Relaxed structures: BaAgO2

The amount of Ca in BaAgO2 was varied, by putting it in place of one Ba atom in cells of 32 and 16 atoms. In each cell the atoms and the lattice relaxed.

Ca substituting for Ba in BaAgO2 (P4/mmm), 12.5% Ca, relaxed in r2SCAN (VASP):
{"group": "I4/mmm", "cell": {"a": 8.515, "c": 14.397}, "sites": [["Ag", "16m", 0.2487, 0.2487, 0.3794], ["Ba", "2a", 0, 0, 0], ["Ba", "4c", 0, 0.5, 0], ["Ba", "4d", 0, 0.5, 0.25], ["Ba", "4e", 0, 0, 0.2538], ["Ca", "2b", 0, 0, 0.5], ["O", "16n", 0, 0.2391, 0.3842], ["O", "16n", 0, 0.2524, 0.1269]]}

Ca substituting for Ba in BaAgO2 (P4/mmm), 12.5% Ca, relaxed in PBEsol (VASP):
{"group": "I4/mmm", "cell": {"a": 8.435, "c": 14.269}, "sites": [["Ag", "16m", 0.2489, 0.2489, 0.1203], ["Ba", "2b", 0, 0, 0.5], ["Ba", "4c", 0, 0.5, 0], ["Ba", "4d", 0, 0.5, 0.25], ["Ba", "4e", 0, 0, 0.2462], ["Ca", "2a", 0, 0, 0], ["O", "16n", 0, 0.2387, 0.116], ["O", "16n", 0, 0.2527, 0.3731]]}

Ca substituting for Ba in BaAgO2 (P4/mmm), 25% Ca, relaxed in r2SCAN (VASP):
{"group": "I4/mmm", "cell": {"a": 8.475, "c": 7.077}, "sites": [["Ag", "8f", 0.25, 0.25, 0.25], ["Ba", "2a", 0, 0, 0], ["Ba", "4c", 0, 0.5, 0], ["Ca", "2b", 0, 0, 0.5], ["O", "16n", 0, 0.2419, 0.2653]]}

Ca substituting for Ba in BaAgO2 (P4/mmm), 25% Ca, relaxed in PBEsol (VASP):
{"group": "I4/mmm", "cell": {"a": 8.397, "c": 7.016}, "sites": [["Ag", "8f", 0.25, 0.25, 0.25], ["Ba", "2a", 0, 0, 0], ["Ba", "4c", 0, 0.5, 0], ["Ca", "2b", 0, 0, 0.5], ["O", "16n", 0, 0.2416, 0.2653]]}
